Computed properties of Sn2Pb6Se5TeS2 (Pm)

This crystal was derived from Sn2Ge6Se5Te3 (Pm; itself made from GeSe by substitution) by replacing Ge by Pb, then replacing 66.7% of the Te by S in an ordered pattern.

PBEsol: plane-wave DFT, gave the structure
HSE06: hybrid DFT, at the PBEsol geometry
PET-OMat-S: machine-learned potential, relaxed for itself
r2SCAN: meta-GGA DFT, at the PBEsol geometry

Computing times, on virtual CPUs of a shared Intel Xeon (Granite Rapids) server
Method | k-points | One run
PBEsol | 3×5×2 | 4.6 min on 1 CPU
r2SCAN | 3×5×2 | 3.3 min on 1 CPU
HSE06 | 2×3×1 | 7.9 min on 2 CPUs
PET-OMat-S | n/a | under 1 s on 1 CPU
One run is the wall time to compute the 16-atom cell from scratch, at fixed geometry with those k-points, plus any analysis of its bands, orbitals and charges, which differs between methods.

Spin-orbit coupling is left out of the properties listed below, though the crystal holds Pb and Te. The formation energy's elemental references include the S8 molecule.

The crystal is monoclinic (Pm). Its primitive cell in extended XYZ format, in Å:
16
Lattice="8.5749 0 0.0222 0 4.2776 0 0.0364 0 12.2006" pbc="T T T"
Pb 1.001 2.139 1.357
Pb 3.257 0 4.666
Pb 5.48 2.139 1.518
Pb 7.493 0 10.644
Pb 7.428 0 4.591
Pb 5.369 2.139 7.568
Se 7.584 0 7.674
Se 5.406 2.139 10.706
Se 7.54 0 1.59
Se 3.198 0 7.719
Se 1.108 2.139 4.688
Sn 3.082 0 10.59
Sn 1.072 2.139 7.578
S 1.224 2.139 10.671
S 5.406 2.139 4.662
Te 3.243 0 1.56

Property | Method and value
Band gap (eV) | PBEsol gives 0.07, HSE06 gives 0.41, r2SCAN gives 0.28
Formation energy (eV/atom) | PBEsol gives −0.479, PET-OMat-S gives −0.495
Volume per atom (Å³) | PBEsol gives 27.97, PET-OMat-S gives 29.93
Bulk modulus (GPa) | PET-OMat-S gives 31

The PBEsol gap is so narrow that the bands may be crossed or inverted.

At 0 K, PET-OMat-S finds no imaginary vibration in a supercell of 32 atoms. Its PBEsol energy of mixing from Sn2Pb6Se5Te3 and Sn2Pb6Se5S3 in the Pm structure is +13 meV/atom.